RbKNb2O6 (P4/mmm)

The starting structure is that of KNbO3 (Pm-3m), with 1/2 of the K replaced by Rb in one ordered arrangement.

Our DFT code relaxed the cell in r2SCAN, with our DFT code's soft PAW datasets, plane waves to 500 eV, Gaussian smearing of 0.02 eV. That geometry also served for the hybrid B3LYP (our DFT code). A copy was also relaxed with PBEsol (our DFT code) and the machine-learned potential SevenNet-l3i5.

Computing times, on virtual CPUs of a shared Intel Xeon (Granite Rapids) server
Method | k-points | One run
r2SCAN (our DFT code) | 4×4×6 | 48 s on 1 CPU
r2SCAN (VASP) | 4×4×6 | not given
PBEsol (our DFT code) | 4×4×6 | 26 s on 1 CPU
TPSS (VASP) | 4×4×6 | not given
B3LYP (our DFT code) | 3×3×3 | 55 s on 1 CPU
SevenNet-l3i5 | n/a | under 1 s on 1 CPU
One run is the wall time to compute the 10-atom cell from scratch, at fixed geometry with those k-points, plus any analysis of its bands, orbitals and charges, which differs between methods.

A machine-learned potential finds that this structure, once disturbed, distorts and gains at least 14 meV per atom.

Property | r2SCAN | B3LYP | PBEsol | SevenNet-l3i5
Band gap (eV) | 1.90 | 3.15 | 1.49 | n/a
Formation energy (eV/atom) | −2.723 | n/a | −2.557 | −2.391
Volume per atom (Å³) | 12.98 | n/a | 12.86 | 13.55
Bulk modulus (GPa) | n/a | n/a | 189 | 173
Harmonic-mean electron mass (m_e) | 0.417 | n/a | 0.378 | n/a
Shear modulus (GPa) | n/a | n/a | 121 | 105
Debye temperature from elasticity (K) | n/a | n/a | 677 | 636
Highest TO phonon at Γ (cm⁻¹) | n/a | n/a | 823 | 774

In r2SCAN the gap is nearly direct; the valence edge is mainly O p; the conduction edge is mainly Nb d.

At 0 K, PBEsol finds it unstable, with imaginary vibration at the zone centre (down to 224i cm⁻¹).

Tetragonal, P4/mmm (No. 123), with a = 5.683 Å, c = 4.018 Å
O 4k (0.248, 0.248, 1/2), 2f (0, 1/2, 0)
K 1a (0, 0, 0)
Rb 1c (1/2, 1/2, 0)
Nb 2e (0, 1/2, 1/2)

Nb has 6 O at 2.01 Å.